Relaxed structures from a DFT study of Mo on Y's site in YOF (R-3m)

They can include metastable forms and reference structures, such as a clean host or a free molecule. Learned potentials proposed many of the starting structures, and made any amorphous part.

A periodic cell (F22MoO22Y21, charge +3), relaxed in r2SCAN:
66
Lattice="7.5924 -6.5752 0 -7.5924 -2.1917 6.2998 -1.8981 -7.6711 -6.2998" pbc="T T T"
F -0.058 -8.773 -5.586
Y 3.731 -13.12 -4.724
Y -1.89 -9.899 -4.667
Y 1.866 -9.875 -4.515
O 2.007 -14.168 -3.904
O 3.795 -11.099 -3.932
O -0.075 -10.91 -3.869
O -1.926 -7.629 -3.93
O 1.791 -7.627 -3.936
O 5.699 -9.769 -2.371
O -0.01 -13.197 -2.266
O 1.981 -9.869 -2.302
O -1.886 -9.449 -2.112
O -3.452 -6.775 -2.054
O -0.335 -6.8 -2.092
Mo -1.899 -7.667 -1.995
Y 5.702 -7.617 -1.802
Y -3.919 -11.005 -1.658
Y 0.136 -11.009 -1.652
Y 3.871 -10.876 -1.691
Y -5.737 -7.755 -1.686
Y 1.97 -7.731 -1.666
Y -0.017 -4.298 -1.702
F 1.754 -5.548 -0.853
F 2.042 -12.112 -0.822
F -1.923 -11.869 -0.828
F -5.732 -12.033 -0.661
F -7.574 -8.799 -0.67
F 3.826 -8.772 -0.675
F -0.014 -2.201 -0.693
F -4.044 -8.951 -0.578
F 0.285 -8.953 -0.56
F -1.86 -5.164 -0.602
F -1.88 -7.66 0.034
F -1.893 -14.205 0.609
F 0.034 -11.197 0.694
F 5.739 -7.651 0.677
F -5.767 -7.618 0.694
F 2.03 -7.563 0.749
F 3.685 -4.391 0.67
F 0.108 -4.327 0.722
F -3.836 -11.089 0.807
F -3.815 -4.338 0.76
Y -7.568 -8.745 1.609
Y -1.897 -12.067 1.723
Y -3.849 -8.808 1.727
Y 0.038 -8.759 1.704
Y -1.908 -5.415 1.733
Y 3.813 -8.746 1.753
Y -5.677 -5.493 1.754
Y 1.891 -5.469 1.792
O -1.882 -9.785 2.176
O -3.744 -6.63 2.225
O -0.061 -6.572 2.229
O 1.873 -9.855 2.258
O -7.611 -6.712 2.402
O -1.801 -3.231 2.384
O -3.798 -8.795 4.003
O -0.005 -8.731 4.008
O -5.692 -5.466 3.978
O -1.958 -5.478 4.015
O -3.852 -2.218 3.966
Y -3.837 -6.598 4.524
Y -0.049 -6.551 4.52
Y -5.724 -3.289 4.524
F -1.946 -7.643 5.615

A periodic cell (F22MoO22Y21, charge +1, atomic moments summing to 1.9 μB), relaxed in r2SCAN:
66
Lattice="7.5924 -6.5752 0 -7.5924 -2.1917 6.2998 -1.8981 -7.6711 -6.2998" pbc="T T T"
F -0.016 -8.788 -5.607
Y 3.786 -13.154 -4.611
Y -1.894 -9.867 -4.595
Y 1.89 -9.868 -4.545
O 3.788 -11.044 -3.966
O -1.906 -7.656 -4.016
O 1.856 -7.637 -3.98
O 1.956 -14.197 -3.945
O -0.037 -10.931 -3.927
O -0.003 -13.169 -2.269
O 1.944 -9.865 -2.311
O 5.69 -9.81 -2.337
O -1.893 -9.599 -2.22
O -3.57 -6.71 -2.196
O -0.22 -6.725 -2.213
Mo -1.897 -7.673 -1.932
Y 5.692 -7.641 -1.767
Y -3.848 -10.963 -1.711
Y 0.056 -10.953 -1.69
Y 3.844 -10.937 -1.711
Y -5.696 -7.717 -1.697
Y 1.918 -7.703 -1.709
Y -0.028 -4.359 -1.7
F 1.975 -12.073 -0.78
F -1.92 -11.949 -0.782
F 1.815 -5.519 -0.794
F -5.689 -12.03 -0.688
F -7.573 -8.788 -0.664
F 3.793 -8.785 -0.692
F -0.017 -2.206 -0.686
F -3.98 -8.901 -0.614
F 0.202 -8.891 -0.596
F -1.883 -5.259 -0.627
F -1.9 -7.657 0.397
F -1.883 -14.198 0.642
F 0.008 -11.108 0.694
F 5.692 -7.675 0.678
F -5.741 -7.618 0.696
F 1.983 -7.594 0.727
F -3.826 -4.359 0.737
F 0.074 -4.355 0.719
F 3.716 -4.377 0.676
F -3.805 -11.043 0.766
Y -1.898 -12.063 1.736
Y -7.589 -8.764 1.694
Y -3.798 -8.768 1.701
Y 3.795 -8.758 1.739
Y -0.003 -8.748 1.694
Y -1.902 -5.475 1.708
Y -5.697 -5.488 1.756
Y 1.898 -5.469 1.778
O -1.886 -9.823 2.236
O 1.864 -9.852 2.269
O -3.774 -6.599 2.267
O -0.027 -6.577 2.266
O -1.848 -3.27 2.332
O -7.598 -6.65 2.369
O -3.792 -8.778 4.004
O -0.012 -8.744 4.013
O -5.695 -5.469 4.002
O -1.923 -5.483 4.006
O -3.835 -2.206 3.971
Y -3.808 -6.583 4.547
Y -0.024 -6.561 4.547
Y -5.719 -3.283 4.541
F -1.919 -7.655 5.651

A periodic cell (F22MoO22Y21, charge -1, atomic moments summing to 3.6 μB), relaxed in r2SCAN:
66
Lattice="7.5924 -6.5752 0 -7.5924 -2.1917 6.2998 -1.8981 -7.6711 -6.2998" pbc="T T T"
F 0.021 -8.794 -5.627
Y -1.898 -9.918 -4.601
Y 3.788 -13.146 -4.528
Y 1.911 -9.861 -4.55
O -1.883 -7.676 -4.112
O 0.027 -10.98 -4.003
O 3.812 -10.945 -4.015
O 1.929 -7.665 -4.035
O 0.027 -13.168 -2.284
O -1.933 -9.994 -2.314
O -5.713 -9.892 -2.326
O 1.918 -9.864 -2.275
O 5.699 -9.836 -2.31
O -3.899 -6.521 -2.338
O 0.098 -6.484 -2.311
Mo -1.36 -7.984 -2.136
Y 1.946 -7.668 -1.752
Y -3.824 -10.962 -1.734
Y 0.032 -11 -1.736
Y 3.832 -11.012 -1.729
Y -5.628 -7.685 -1.74
Y 5.689 -7.662 -1.733
Y -0.027 -4.367 -1.725
F -5.696 -12.06 -0.683
F -1.882 -12.081 -0.688
F 1.874 -12.042 -0.653
F -7.579 -8.783 -0.677
F 3.808 -8.752 -0.687
F 1.938 -5.476 -0.672
F -0.009 -2.185 -0.678
F -3.939 -8.867 -0.623
F -0.012 -8.774 -0.605
F -1.882 -5.302 -0.607
F -1.886 -14.247 0.678
F -3.772 -11.006 0.687
F -0.016 -10.954 0.688
F 1.89 -7.68 0.665
F 5.698 -7.681 0.68
F -5.716 -7.633 0.697
F -3.851 -4.375 0.699
F 0.066 -4.376 0.699
F 3.816 -4.38 0.699
F -1.902 -7.655 0.813
Y -1.903 -12.048 1.729
Y 3.787 -8.785 1.718
Y -7.546 -8.737 1.69
Y -3.763 -8.744 1.685
Y -0.029 -8.744 1.745
Y -5.711 -5.463 1.743
Y -1.907 -5.507 1.705
Y 1.919 -5.497 1.738
O -1.901 -9.867 2.298
O 1.867 -9.853 2.295
O -7.601 -6.561 2.286
O -3.826 -6.556 2.303
O 0.023 -6.556 2.308
O 3.79 -6.611 2.265
O -1.909 -3.304 2.259
O -3.785 -8.759 3.997
O -0.009 -8.756 4.023
O -5.706 -5.466 4.023
O -1.902 -5.49 4.007
Y -3.8 -6.57 4.564
Y 0.001 -6.563 4.572
Y -5.7 -3.28 4.561
F -1.905 -7.665 5.614

A periodic cell (F22MoO22Y21, charge -3, atomic moments summing to 1.9 μB), relaxed in r2SCAN:
66
Lattice="7.5924 -6.5752 0 -7.5924 -2.1917 6.2998 -1.8981 -7.6711 -6.2998" pbc="T T T"
F 0.046 -8.813 -5.665
Y 1.89 -9.85 -4.588
Y 3.847 -13.127 -4.481
Y -1.904 -9.93 -4.536
O -1.872 -7.777 -4.2
O 0.032 -10.986 -4.036
O 3.729 -10.898 -4.045
O 1.937 -7.686 -4.033
O -1.902 -10.075 -2.36
Mo -1.912 -6.828 -2.353
O -0.005 -13.152 -2.271
O 1.899 -9.878 -2.333
O 5.685 -9.782 -2.232
O -4.015 -6.566 -2.197
O 0.206 -6.576 -2.227
Y 3.813 -10.981 -1.78
Y -0.041 -4.411 -1.768
Y -3.766 -10.935 -1.724
Y -0.02 -10.926 -1.722
Y -5.722 -7.721 -1.698
Y 1.921 -7.719 -1.73
Y 5.697 -7.644 -1.715
F -5.667 -12.073 -0.697
F -1.909 -12.097 -0.654
F -7.613 -8.791 -0.671
F 3.763 -8.793 -0.672
F 0.004 -2.188 -0.685
F 1.841 -11.985 -0.626
F -3.98 -8.889 -0.602
F 0.175 -8.875 -0.598
F -1.9 -5.486 -0.604
F 1.939 -5.431 -0.639
F -1.874 -14.221 0.636
F -3.756 -11.001 0.691
F -0.071 -10.98 0.719
F 5.644 -7.723 0.665
F -5.718 -7.622 0.704
F 1.925 -7.633 0.701
F -3.793 -4.399 0.678
F -0.011 -4.4 0.688
F 3.818 -4.394 0.684
F -1.904 -7.686 0.844
Y -3.775 -8.781 1.703
Y -0.048 -8.773 1.69
Y 3.784 -8.774 1.73
Y -5.682 -5.458 1.725
Y -1.902 -5.522 1.744
Y 1.931 -5.491 1.748
Y -1.9 -12.149 1.803
Y -7.615 -8.723 1.803
O -1.911 -9.89 2.319
O 1.87 -9.854 2.269
O -3.815 -6.573 2.315
O 0.027 -6.567 2.302
O 3.778 -6.618 2.305
O -7.514 -6.491 2.283
O -1.949 -3.322 2.276
O -3.781 -8.757 4.026
O -0.002 -8.762 4.003
O -5.68 -5.46 4.023
O -1.893 -5.505 4.011
O -3.835 -2.235 3.987
Y -3.806 -6.579 4.58
Y 0.007 -6.566 4.573
Y -5.711 -3.296 4.567
F -1.876 -7.668 5.633

A periodic cell (F22MoO22Y21, charge -2, atomic moments summing to 2.8 μB), relaxed in r2SCAN:
66
Lattice="7.5924 -6.5752 0 -7.5924 -2.1917 6.2998 -1.8981 -7.6711 -6.2998" pbc="T T T"
F 0.027 -8.794 -5.66
Y -1.847 -9.884 -4.558
Y 3.77 -13.134 -4.523
Y 1.884 -9.841 -4.523
O -1.937 -7.647 -4.112
O 0.049 -11.044 -4.036
O 3.821 -10.933 -4.027
O 0.02 -13.173 -2.286
O -1.961 -10.016 -2.289
O 1.982 -9.899 -2.266
O 5.702 -9.827 -2.309
O -3.978 -6.486 -2.35
O 0.101 -6.443 -2.279
Mo -1.221 -8.063 -2.22
Y 0.037 -10.949 -1.774
Y 1.899 -7.699 -1.788
Y -3.833 -10.96 -1.728
Y 3.841 -11.014 -1.729
Y -5.651 -7.678 -1.734
Y 5.679 -7.659 -1.728
Y -0.029 -4.353 -1.716
F -5.7 -12.062 -0.682
F -1.875 -12.088 -0.687
F -7.586 -8.789 -0.67
F 3.807 -8.747 -0.686
F 1.946 -5.473 -0.664
F -0.006 -2.175 -0.668
F 1.85 -12.036 -0.631
F -3.969 -8.863 -0.619
F 0.003 -8.788 -0.588
F -1.887 -5.279 -0.59
F -1.887 -14.244 0.672
F -3.759 -11.01 0.671
F -0.025 -10.951 0.695
F 1.882 -7.692 0.659
F 5.688 -7.683 0.672
F -5.726 -7.629 0.706
F -3.857 -4.372 0.702
F 0.063 -4.373 0.706
F 3.829 -4.383 0.685
F -1.891 -7.643 0.827
Y -1.9 -12.053 1.724
Y -7.553 -8.796 1.737
Y 3.793 -8.789 1.712
Y -3.747 -8.731 1.679
Y -0.032 -8.747 1.748
Y -5.727 -5.471 1.738
Y -1.902 -5.494 1.71
Y 1.917 -5.518 1.73
O -5.597 -9.839 2.232
O -1.898 -9.866 2.3
O 1.862 -9.857 2.294
O -7.607 -6.563 2.293
O 0.019 -6.559 2.312
O 3.78 -6.627 2.257
O -3.828 -6.543 2.303
O -1.91 -3.3 2.263
O -3.785 -8.753 3.995
O -0.009 -8.756 4.024
O -5.706 -5.466 4.025
O -1.901 -5.491 4.011
O -3.826 -2.222 3.971
Y -3.803 -6.575 4.566
Y 0.008 -6.556 4.581
Y -5.703 -3.281 4.555
F -1.901 -7.667 5.61

A periodic cell (F22MoO22Y21, atomic moments summing to 2.8 μB), relaxed in r2SCAN:
66
Lattice="7.5924 -6.5752 0 -7.5924 -2.1917 6.2998 -1.8981 -7.6711 -6.2998" pbc="T T T"
F -0.029 -8.76 -5.586
Y 3.76 -13.151 -4.561
Y 1.901 -9.865 -4.57
Y -1.902 -9.818 -4.545
O 3.799 -11.015 -3.978
O -0.049 -10.939 -3.977
O 1.922 -7.668 -4.027
O -1.902 -7.578 -3.969
O -0.016 -13.148 -2.286
O 1.929 -9.878 -2.338
O 5.692 -9.848 -2.295
O -1.904 -9.633 -2.254
O -3.825 -6.669 -2.237
O 0.038 -6.674 -2.25
Mo -1.897 -7.538 -1.884
Y 3.796 -10.981 -1.733
Y -3.807 -10.909 -1.723
Y -0.004 -10.912 -1.718
Y -5.723 -7.7 -1.715
Y 1.928 -7.703 -1.721
Y 5.701 -7.662 -1.743
Y 0.01 -4.396 -1.718
F -1.913 -11.971 -0.776
F -1.888 -5.514 -0.818
F -5.7 -12.02 -0.683
F 1.897 -12.012 -0.694
F -7.591 -8.79 -0.67
F 3.806 -8.791 -0.673
F 1.891 -5.458 -0.692
F 0.005 -2.199 -0.681
F -4.053 -8.921 -0.566
F 0.246 -8.921 -0.571
F -1.897 -7.695 0.471
F -1.879 -14.195 0.65
F -3.766 -11.06 0.738
F -0.035 -11.072 0.725
F 5.717 -7.653 0.698
F -5.751 -7.606 0.709
F 1.95 -7.612 0.713
F -3.748 -4.4 0.686
F -0.031 -4.383 0.681
F 3.768 -4.363 0.697
Y -7.556 -8.763 1.74
Y -3.779 -8.772 1.705
Y -0.008 -8.765 1.697
Y 3.789 -8.761 1.726
Y -5.702 -5.488 1.734
Y -1.897 -5.476 1.727
Y 1.883 -5.472 1.749
Y -1.895 -12.072 1.753
O 1.882 -9.867 2.256
O -1.891 -9.843 2.279
O -3.775 -6.593 2.275
O -0.027 -6.584 2.273
O 3.79 -6.562 2.3
O -1.863 -3.268 2.318
O -7.594 -6.617 2.354
O -3.783 -8.768 4.02
O -0.002 -8.756 4.011
O -5.685 -5.478 3.996
O -1.911 -5.469 3.996
O -3.835 -2.208 3.958
Y -5.709 -3.288 4.547
Y -3.792 -6.576 4.556
Y -0.012 -6.562 4.563
F -1.907 -7.652 5.637

A periodic cell (F22MoO22Y21, charge +2, atomic moments summing to 0.9 μB), relaxed in r2SCAN:
66
Lattice="7.5924 -6.5752 0 -7.5924 -2.1917 6.2998 -1.8981 -7.6711 -6.2998" pbc="T T T"
F -0.037 -8.784 -5.585
Y 3.765 -13.141 -4.673
Y -1.892 -9.865 -4.593
Y 1.877 -9.872 -4.531
O -1.918 -7.618 -3.971
O 1.984 -14.173 -3.917
O 3.791 -11.087 -3.931
O -0.047 -10.928 -3.899
O 1.821 -7.622 -3.95
O -0.015 -13.183 -2.266
O 1.963 -9.861 -2.31
O 5.689 -9.779 -2.35
O -1.894 -9.523 -2.209
O -3.519 -6.783 -2.083
O -0.273 -6.814 -2.107
Mo -1.901 -7.626 -1.952
Y 5.704 -7.622 -1.778
Y -3.866 -10.965 -1.692
Y 0.073 -10.966 -1.673
Y 3.849 -10.896 -1.693
Y -5.733 -7.737 -1.682
Y 1.951 -7.719 -1.677
Y -0.019 -4.304 -1.682
F 2.005 -12.087 -0.811
F -1.927 -11.912 -0.797
F 1.777 -5.527 -0.824
F -5.703 -12.019 -0.671
F -7.574 -8.797 -0.657
F 3.808 -8.782 -0.675
F -0.013 -2.194 -0.691
F -4.041 -8.947 -0.571
F 0.262 -8.949 -0.555
F -1.873 -5.209 -0.632
F -1.893 -7.653 0.181
F -1.883 -14.189 0.624
F 0.02 -11.178 0.704
F 5.715 -7.661 0.68
F -5.767 -7.606 0.699
F 2.011 -7.571 0.739
F -3.825 -4.356 0.746
F 3.703 -4.382 0.668
F 0.085 -4.331 0.727
F -3.817 -11.076 0.811
Y -1.898 -12.067 1.738
Y -7.583 -8.757 1.651
Y -3.825 -8.789 1.72
Y 0.016 -8.751 1.704
Y -1.905 -5.445 1.716
Y 3.804 -8.75 1.75
Y -5.688 -5.493 1.759
Y 1.892 -5.464 1.786
O -1.881 -9.798 2.211
O -3.757 -6.617 2.247
O -0.048 -6.574 2.243
O 1.867 -9.853 2.265
O -1.838 -3.255 2.35
O -7.607 -6.694 2.415
O -3.794 -8.786 4.016
O -0.004 -8.731 4.016
O -5.69 -5.461 3.992
O -1.94 -5.472 4.007
O -3.845 -2.206 3.966
Y -3.818 -6.582 4.537
Y -0.042 -6.547 4.533
Y -5.718 -3.283 4.54
F -1.929 -7.641 5.637

A periodic cell (F22MoO22Y21, charge -5), relaxed in r2SCAN:
66
Lattice="7.5924 -6.5752 0 -7.5924 -2.1917 6.2998 -1.8981 -7.6711 -6.2998" pbc="T T T"
F 0.15 -8.902 -5.681
O -1.948 -7.713 -4.844
Y 3.824 -13.201 -4.512
Y 1.913 -9.86 -4.537
Y -1.919 -9.827 -4.529
Y -0.144 -6.641 -4.353
O 0.061 -11.003 -3.985
O 3.805 -10.909 -3.994
O 1.948 -7.683 -3.992
Mo -2.25 -7.871 -2.613
O 1.945 -9.903 -2.305
O 5.688 -9.772 -2.281
O 0.005 -13.156 -2.226
O -1.813 -9.939 -2.227
O -3.867 -6.497 -2.18
O 0.278 -6.426 -2.15
Y -3.756 -10.825 -1.794
Y 3.856 -10.987 -1.74
Y 0.034 -10.917 -1.736
Y -5.601 -7.719 -1.739
Y 1.874 -7.718 -1.71
Y 5.689 -7.643 -1.708
Y -0.049 -4.404 -1.689
F -5.598 -12.062 -0.723
F -1.914 -11.997 -0.702
F -7.592 -8.792 -0.652
F 3.707 -8.848 -0.668
F -0.032 -2.182 -0.669
F 1.877 -12.021 -0.625
F 2.029 -5.412 -0.563
F 0.199 -8.893 -0.545
F -3.925 -8.842 -0.518
F -1.912 -5.222 -0.53
F -1.86 -14.07 0.633
F 5.471 -7.758 0.558
F -3.765 -10.981 0.718
F -0.037 -11.013 0.74
F -5.71 -7.616 0.745
F 1.919 -7.643 0.726
F 0.057 -4.417 0.728
F 3.842 -4.328 0.707
F -1.904 -7.663 0.801
F -3.88 -4.402 0.773
Y -0.022 -8.748 1.725
Y -1.899 -5.525 1.747
Y -1.906 -12.071 1.769
Y -3.811 -8.757 1.759
Y 3.834 -8.742 1.794
Y -5.727 -5.485 1.778
Y 1.903 -5.46 1.78
O 1.841 -9.855 2.318
O -1.904 -9.841 2.307
O 0.025 -6.584 2.33
O 3.696 -6.558 2.304
O -1.944 -3.398 2.261
O -3.823 -6.574 2.356
O -7.594 -6.52 2.355
O -0.02 -8.749 4.03
O -1.864 -5.506 4.019
O -3.886 -2.246 4.031
O -3.782 -8.761 4.059
O -5.684 -5.462 4.066
Y -3.779 -6.55 4.616
Y 0.029 -6.55 4.624
Y -5.732 -3.278 4.616
F -1.892 -7.65 5.629

A periodic cell (F22MoO22Y21, charge -5, atomic moments summing to 1.9 μB), relaxed in r2SCAN:
66
Lattice="7.5924 -6.5752 0 -7.5924 -2.1917 6.2998 -1.8981 -7.6711 -6.2998" pbc="T T T"
F 0.233 -8.952 -5.716
O -1.897 -7.676 -5.612
Y 3.995 -13.289 -4.56
Y -1.895 -9.616 -4.561
Y 1.927 -9.888 -4.543
Y -0.23 -6.691 -4.534
O 0.007 -10.962 -3.98
O 3.795 -11.011 -4.014
O 1.909 -7.657 -4.009
O 0.01 -13.146 -2.256
O 1.943 -9.897 -2.344
O 5.664 -9.78 -2.287
Mo -1.988 -7.649 -2.332
O -1.83 -9.832 -2.174
O -3.819 -6.567 -2.116
O 0.019 -6.632 -2.106
Y 3.837 -11.015 -1.765
Y 0.003 -10.905 -1.754
Y -3.736 -10.845 -1.801
Y 1.851 -7.714 -1.758
Y -5.617 -7.708 -1.749
Y 5.715 -7.634 -1.679
Y -0.081 -4.489 -1.718
F -1.92 -11.973 -0.766
F -5.537 -12.066 -0.746
F 1.877 -11.977 -0.65
F 3.672 -8.862 -0.69
F -7.502 -8.745 -0.721
F 1.936 -5.479 -0.711
F -0.038 -2.289 -0.726
F -4.049 -8.949 -0.51
F 0.269 -8.939 -0.526
F -1.936 -5.181 -0.51
F -1.821 -13.965 0.596
F 5.419 -7.78 0.585
F -0.064 -11.062 0.748
F -5.683 -7.563 0.715
F 1.943 -7.604 0.735
F 0.083 -4.453 0.712
F 3.721 -4.335 0.658
F -3.745 -11.025 0.783
F -1.912 -7.646 0.793
F -3.871 -4.385 0.809
Y -0.042 -8.741 1.718
Y -1.907 -12.075 1.806
Y -3.815 -8.753 1.757
Y 3.775 -8.766 1.774
Y -5.733 -5.493 1.785
Y -1.865 -5.476 1.753
Y 1.926 -5.443 1.775
O 1.812 -9.859 2.301
O -1.904 -9.834 2.313
O -3.806 -6.566 2.345
O 0.035 -6.578 2.322
O 3.783 -6.549 2.311
O -1.883 -3.302 2.271
O -7.577 -6.586 2.37
O -3.786 -8.776 4.046
O -0.023 -8.746 3.986
O -1.848 -5.487 3.991
O -3.875 -2.252 3.981
O -5.685 -5.456 4.053
Y 0.026 -6.577 4.617
Y -3.786 -6.542 4.585
Y -5.765 -3.271 4.62
F -1.958 -7.59 5.592

A periodic cell (F22MoO22Y21, charge -4, atomic moments summing to 0.9 μB), relaxed in r2SCAN:
66
Lattice="7.5924 -6.5752 0 -7.5924 -2.1917 6.2998 -1.8981 -7.6711 -6.2998" pbc="T T T"
F 0.15 -8.894 -5.673
O -1.901 -7.713 -4.766
Y -1.931 -9.845 -4.552
Y 3.827 -13.214 -4.519
Y 1.928 -9.868 -4.546
Y -0.094 -6.608 -4.392
O 0.053 -10.975 -3.983
O 3.821 -10.931 -3.979
O 1.933 -7.692 -3.988
Mo -2.343 -7.877 -2.562
O -5.775 -9.911 -2.266
O -1.816 -9.903 -2.26
O 1.93 -9.889 -2.307
O 5.691 -9.8 -2.276
O 0.006 -13.149 -2.233
O -3.868 -6.508 -2.181
O 0.253 -6.453 -2.199
Y -3.76 -10.83 -1.789
Y 3.836 -10.973 -1.721
Y 0.03 -10.93 -1.724
Y -5.623 -7.721 -1.731
Y 1.891 -7.7 -1.695
Y 5.692 -7.652 -1.712
Y -0.031 -4.412 -1.683
F -5.603 -12.067 -0.724
F -1.913 -11.983 -0.714
F -7.594 -8.792 -0.654
F 3.723 -8.84 -0.671
F -0.027 -2.182 -0.664
F 1.881 -12.027 -0.632
F 0.194 -8.888 -0.56
F 2.008 -5.417 -0.572
F -1.907 -5.25 -0.553
F -3.896 -8.82 -0.517
F -1.862 -14.079 0.634
F 5.5 -7.749 0.571
F -3.771 -10.983 0.721
F -0.032 -11.014 0.74
F 1.923 -7.642 0.725
F 0.054 -4.4 0.727
F 3.842 -4.338 0.713
F -1.904 -7.662 0.831
F -5.728 -7.629 0.754
F -3.875 -4.4 0.767
Y -0.023 -8.745 1.72
Y -1.903 -5.526 1.739
Y -1.906 -12.061 1.766
Y -3.805 -8.757 1.761
Y 3.823 -8.746 1.789
Y -5.726 -5.481 1.779
Y 1.906 -5.457 1.78
O -1.904 -9.85 2.312
O 1.847 -9.856 2.318
O 0.032 -6.574 2.324
O 3.708 -6.564 2.306
O -1.939 -3.38 2.26
O -3.828 -6.572 2.354
O -7.608 -6.535 2.356
O -0.019 -8.75 4.03
O -1.866 -5.501 4.013
O -3.781 -8.76 4.06
O -5.693 -5.466 4.063
Y -3.778 -6.549 4.611
Y 0.023 -6.548 4.612
Y -5.728 -3.279 4.612
F -1.886 -7.654 5.636

A periodic cell (F22MoO22Y21, atomic moments summing to 2.8 μB), relaxed in r2SCAN:
66
Lattice="7.5924 -6.5752 0 -7.5924 -2.1917 6.2998 -1.8981 -7.6711 -6.2998" pbc="T T T"
F -0.033 -8.768 -5.591
Y 3.806 -13.187 -4.55
Y -1.904 -9.853 -4.555
Y 1.905 -9.894 -4.554
O -0.044 -10.958 -3.979
O 3.805 -11.049 -3.952
O 1.933 -7.716 -4.043
O -1.865 -7.652 -3.907
O -0.009 -13.168 -2.297
O 1.918 -9.894 -2.29
O 5.686 -9.865 -2.295
O 0.167 -6.51 -2.339
O -1.966 -9.738 -2.241
O -3.73 -6.741 -2.225
Mo -1.936 -7.697 -1.807
Y 5.703 -7.681 -1.753
Y -3.832 -10.967 -1.725
Y 3.827 -11.003 -1.721
Y 0 -10.948 -1.727
Y -5.712 -7.731 -1.722
Y 1.916 -7.681 -1.747
Y 0.017 -4.398 -1.741
F -0.003 -8.74 -0.757
F -1.859 -5.56 -0.802
F -5.717 -12.051 -0.68
F 1.918 -12.077 -0.726
F -1.895 -12.042 -0.741
F -7.582 -8.799 -0.702
F 3.826 -8.794 -0.674
F 0.003 -2.189 -0.688
F 1.942 -5.452 -0.642
F -4.1 -8.981 -0.547
F -1.98 -7.733 0.509
F 0 -10.964 0.641
F -1.887 -14.276 0.675
F -3.77 -11.112 0.722
F 1.907 -7.68 0.671
F 5.735 -7.668 0.709
F -5.748 -7.628 0.72
F -3.754 -4.419 0.667
F -0.021 -4.388 0.673
F 3.809 -4.378 0.717
Y -1.905 -12.083 1.739
Y -3.791 -8.789 1.711
Y -0.011 -8.78 1.68
Y 3.794 -8.785 1.715
Y -5.693 -5.495 1.723
Y -1.9 -5.498 1.716
Y 1.894 -5.487 1.735
Y -7.549 -8.763 1.76
O 1.879 -9.876 2.247
O -1.892 -9.871 2.267
O -3.781 -6.602 2.277
O -0.022 -6.599 2.254
O 3.8 -6.583 2.296
O -7.604 -6.546 2.282
O -1.88 -3.303 2.299
O -3.836 -2.233 3.946
O -3.781 -8.78 4.01
O -0.003 -8.771 3.976
O -5.679 -5.49 3.986
O -1.902 -5.501 3.995
Y -5.712 -3.304 4.543
Y -3.793 -6.592 4.557
Y -0.005 -6.587 4.552
F -1.898 -7.687 5.631

A periodic cell (F22MoO22Y21, charge -4, atomic moments summing to 0.9 μB), relaxed in r2SCAN:
66
Lattice="7.5924 -6.5752 0 -7.5924 -2.1917 6.2998 -1.8981 -7.6711 -6.2998" pbc="T T T"
F 0.143 -8.933 -5.753
O -1.795 -7.767 -4.656
Y -1.92 -9.898 -4.605
Y 1.923 -9.876 -4.629
Y 3.86 -13.218 -4.54
O 3.768 -10.935 -4.071
O 0.042 -10.988 -4.038
Mo -2.284 -7.607 -2.533
O 1.931 -9.878 -2.386
O -1.743 -9.847 -2.358
O -0.004 -13.166 -2.298
O 5.699 -9.798 -2.327
O 0.112 -6.657 -2.304
O -3.961 -6.494 -2.131
Y 3.847 -10.977 -1.798
Y 0.038 -10.937 -1.773
Y -3.715 -10.784 -1.84
Y -5.659 -7.748 -1.791
Y 1.888 -7.722 -1.766
Y 5.702 -7.659 -1.756
Y -0.092 -4.526 -1.779
F -5.567 -12.063 -0.774
F -1.914 -11.976 -0.797
F 1.852 -11.972 -0.653
F -7.587 -8.817 -0.7
F 3.749 -8.831 -0.719
F 1.897 -5.491 -0.722
F -0.031 -2.211 -0.725
F -3.989 -8.875 -0.553
F 0.243 -8.927 -0.591
F -1.911 -5.27 -0.573
F -1.826 -14.097 0.56
F 5.565 -7.75 0.556
F 3.751 -4.371 0.608
F -3.734 -10.995 0.68
F -0.069 -11.037 0.709
F -1.911 -7.684 0.746
F -5.747 -7.609 0.682
F 1.942 -7.643 0.667
F -3.845 -4.386 0.728
F 0.057 -4.406 0.661
Y -1.913 -12.103 1.738
Y -3.787 -8.771 1.71
Y -0.027 -8.766 1.667
Y 3.828 -8.746 1.731
Y -5.707 -5.47 1.721
Y -1.905 -5.534 1.701
Y 1.912 -5.473 1.712
Y -7.631 -8.734 1.765
O -5.661 -9.873 2.229
O 3.71 -6.568 2.249
O -1.901 -3.373 2.225
O -1.903 -9.859 2.274
O 1.849 -9.862 2.251
O -3.823 -6.586 2.288
O 0.025 -6.589 2.254
O -7.559 -6.543 2.304
O -3.783 -8.767 4.01
O -0.007 -8.762 3.978
O -5.69 -5.493 4.01
O -1.87 -5.51 3.955
O -3.874 -2.27 3.957
Y 0.009 -6.559 4.538
Y -5.724 -3.319 4.545
Y -3.781 -6.555 4.554
F -1.868 -7.661 5.593
